Relaxed structures: ScBi2SbTe6

One point defect at a time was put into ScBi2SbTe6: Bi-on-Te antisite (site 1 of 6); Te vacancy (site 2 of 6); Bi interstitial. The perfect cell has 30 atoms. Its lattice was held, and the atoms relaxed.

ScBi2SbTe6 (Cm), relaxed in PBE+D3(BJ) (VASP):
{"group": "Cm", "cell": {"a": 7.393, "b": 4.269, "c": 20.351, "beta": 96.96}, "sites": [["Bi", "2a", 0.1977, 0, 0.5951], ["Bi", "2a", 0.3014, 0, 0.9033], ["Sb", "2a", 0.2012, 0.5, 0.1029], ["Sc", "2a", 0.3001, 0.5, 0.4002], ["Te", "2a", 0.0012, 0, 0.0037], ["Te", "2a", 0.1047, 0.5, 0.8133], ["Te", "2a", 0.1087, 0, 0.3267], ["Te", "2a", 0.3934, 0.5, 0.682], ["Te", "2a", 0.3954, 0, 0.1861], ["Te", "2a", 0.4963, 0, 0.4867]]}

A neutral Bi-on-Te antisite (site 1 of 6) in ScBi2SbTe6 (Cm), 30-atom cell, spin-polarized, relaxed in PBE+D3(BJ) (VASP):
30
Lattice="6.4028 -3.6966 0 6.4028 3.6966 0 -2.1343 1.2322 20.2012" pbc="T T T"
Te 6.381 -3.684 0.115
Te 4.269 -0.029 0.113
Te 8.562 0.014 0.113
Sb 4.271 -2.466 2.015
Sb 2.135 1.232 2.065
Sb 6.403 1.232 2.065
Te 2.125 -1.227 3.748
Te 6.41 -1.227 3.75
Te 4.268 2.455 3.75
Te -0.002 0.001 6.627
Te 4.261 -0.003 6.628
Te 8.535 0.008 6.628
Sc 4.271 -2.466 8.109
Sc 2.132 1.24 8.104
Sc 6.395 1.23 8.104
Te 2.135 -1.233 9.859
Te 6.407 -1.234 9.86
Te 4.273 2.462 9.86
Bi 0 0 12.04
Bi 4.256 0 12.04
Bi 8.531 0.011 12.04
Te 4.259 -2.459 13.8
Te 2.131 1.229 13.801
Te 6.404 1.237 13.801
Bi 2.139 -1.235 16.268
Te 6.409 -1.233 16.43
Te 4.272 2.46 16.43
Bi 0.047 -0.027 18.183
Bi 4.234 -0.028 18.185
Bi 8.544 0.044 18.185

A neutral Te vacancy (site 2 of 6) in ScBi2SbTe6 (Cm), 30-atom cell, relaxed in PBE+D3(BJ) (VASP):
29
Lattice="6.4028 -3.6966 0 6.4028 3.6966 0 -2.1343 1.2322 20.2012" pbc="T T T"
Te 4.27 -0.001 0.055
Te 8.538 -0.001 0.055
Sb 4.231 -2.443 1.992
Sb 6.408 1.171 1.995
Sb 2.19 1.258 1.995
Te 2.212 -1.277 3.699
Te 6.404 -1.162 3.711
Te 4.208 2.428 3.711
Te 0.002 -0.001 6.536
Te 4.264 0.007 6.607
Te 8.529 0 6.607
Sc 4.273 -2.467 8.081
Sc 2.125 1.228 8.083
Sc 6.402 1.243 8.083
Te 2.133 -1.232 9.832
Te 6.404 -1.231 9.831
Te 4.268 2.463 9.831
Bi -0.038 0.022 12.049
Bi 4.265 -0.032 12.051
Bi 8.563 0.019 12.051
Te 2.129 1.236 13.791
Te 6.397 1.235 13.791
Te 4.266 -2.463 13.866
Te 2.064 -1.192 16.488
Te 6.468 -1.198 16.475
Te 4.272 2.39 16.475
Bi 4.27 -0.341 18.298
Bi -0.294 0.17 18.3
Bi 8.833 0.17 18.298

A neutral Bi interstitial in ScBi2SbTe6 (Cm), 30-atom cell, relaxed in PBE+D3(BJ) (VASP):
31
Lattice="6.4028 -3.6966 0 6.4028 3.6966 0 -2.1343 1.2322 20.2012" pbc="T T T"
Sb 4.259 -2.455 1.81
Sb 2.121 1.235 1.81
Sb 6.39 1.24 1.775
Te 6.394 -1.291 3.489
Te 2.181 -1.195 3.489
Te 4.215 2.495 3.487
Bi 6.386 1.242 5.47
Te 4.016 -0.144 6.761
Te 8.789 -0.146 6.769
Te -0.002 0.291 6.761
Sc 6.42 1.222 8.337
Sc 4.271 -2.466 8.37
Sc 2.137 1.231 8.37
Te 6.406 -1.223 10.012
Te 4.291 2.451 10.026
Te 8.53 2.457 10.012
Bi 0.013 -0.001 12.167
Bi 4.276 -0.011 12.167
Bi 8.545 -0.004 12.162
Te 2.141 1.23 13.9
Te 6.409 1.229 13.891
Te 10.677 1.227 13.9
Te 2.134 -1.23 16.319
Te 6.401 -1.233 16.319
Te 4.268 2.465 16.312
Bi 4.266 0.01 18.095
Bi 8.546 -0.005 18.092
Bi 6.393 3.693 18.095
Te 4.265 -2.459 20.111
Te 2.128 1.233 20.111
Te 6.401 1.233 20.11
